Relaxed structures: MnS

Biaxial strain was applied to MnS in the (0001) plane. Positive strain is tensile. The atoms and the rest of the lattice relaxed, so that the only stress is the imposed one.

MnS (R-3m), +1.2% biaxial strain in the (0001) plane, spin-polarized, relaxed in PBEsol (GPAW):
{"group": "R-3m", "cell": {"a": 3.622, "c": 8.555}, "sites": [["Mn", "3a", 0, 0, 0], ["S", "3b", 0, 0, 0.5]]}

MnS (R-3m), +2.4% biaxial strain in the (0001) plane, spin-polarized, relaxed in PBEsol (GPAW):
{"group": "R-3m", "cell": {"a": 3.665, "c": 8.46}, "sites": [["Mn", "3a", 0, 0, 0], ["S", "3b", 0, 0, 0.5]]}

MnS (R-3m), +3.6% biaxial strain in the (0001) plane, spin-polarized, relaxed in PBEsol (GPAW):
{"group": "R-3m", "cell": {"a": 3.708, "c": 8.366}, "sites": [["Mn", "3a", 0, 0, 0], ["S", "3b", 0, 0, 0.5]]}

MnS (R-3m), +3.6% biaxial strain in the (0001) plane, other dimensions held, spin-polarized, relaxed in PBEsol (GPAW):
{"group": "R-3m", "cell": {"a": 3.708, "c": 8.654}, "sites": [["Mn", "3a", 0, 0, 0], ["S", "3b", 0, 0, 0.5]]}
